Crystal record: Ag2CdGeSTe3 (Ama2)

This crystal was modelled from Ag2CdGeSeTe3 (Cm) by rearranging the Se and Te atoms into a pattern of space group Cc, then replacing Se by S.

r2SCAN: meta-GGA DFT (VASP), gave the structure
HSE06: hybrid DFT (VASP), at the r2SCAN geometry
PBEsol: plane-wave DFT (GPAW), relaxed for itself
PET-OMat-S: machine-learned potential, relaxed for itself

Computing times, on virtual CPUs of a shared AMD EPYC server
Method | k-points | One run
r2SCAN (VASP) | 4×4×3 | not given
r2SCAN (GPAW) | 4×4×3 | 38 min on 8 CPUs
PBEsol (GPAW) | 4×4×3 | 3.8 min on 8 CPUs
r2SCAN+D3(BJ) (VASP) | 4×4×3 | not given
MS1 (VASP) | 4×4×3 | not given
HSE06 (VASP) | 2×2×2 | not given
HSE12 (VASP) | 2×2×2 | not given
PET-OMat-S | n/a | under 1 s on 1 CPU
One run is the wall time to compute the 16-atom cell from scratch, at fixed geometry with those k-points, plus any analysis of its bands, orbitals and charges, which differs between methods.

Spin-orbit coupling is left out of the properties listed below, though the crystal holds Te. The formation energy's elemental references include the S8 molecule.

data_Ag2CdGeSTe3
_symmetry_space_group_name_H-M 'Ama2'
_symmetry_Int_Tables_number 40
_cell_length_a 8.862
_cell_length_b 8.619
_cell_length_c 12.484
_cell_angle_alpha 90
_cell_angle_beta 90
_cell_angle_gamma 90
loop_
_atom_site_label
_atom_site_fract_x
_atom_site_fract_y
_atom_site_fract_z
Ge1 0.25 0.2429 0.0024
Te1 0.5169 0.2385 0.375
Ag1 0 0 0.7552
Ag2 0 0 0.2144
Cd1 0.75 0.2355 0.0014
S1 0.25 0.0271 0.11
Te2 0.25 0.4842 0.1286

Cd has 1 S at 2.64 and 3 Te at 2.85 to 2.89 Å; Ge has 1 S at 2.29 and 3 Te at 2.61 Å.

Band gap (eV): r2SCAN gives 0.00, HSE06 gives 0.46, PBEsol gives 0.00
Formation energy (eV/atom): r2SCAN gives −0.235, PBEsol gives −0.140, PET-OMat-S gives −0.200
Volume per atom (Å³): r2SCAN gives 29.80, PBEsol gives 28.68, PET-OMat-S gives 30.65
Bulk modulus (GPa): PET-OMat-S gives 38

It has no band gap in r2SCAN. The hybrid HSE12 in the program VASP disagrees on the band gap, giving 0.73 eV.

At 0 K, PET-OMat-S finds no imaginary vibration at the zone centre.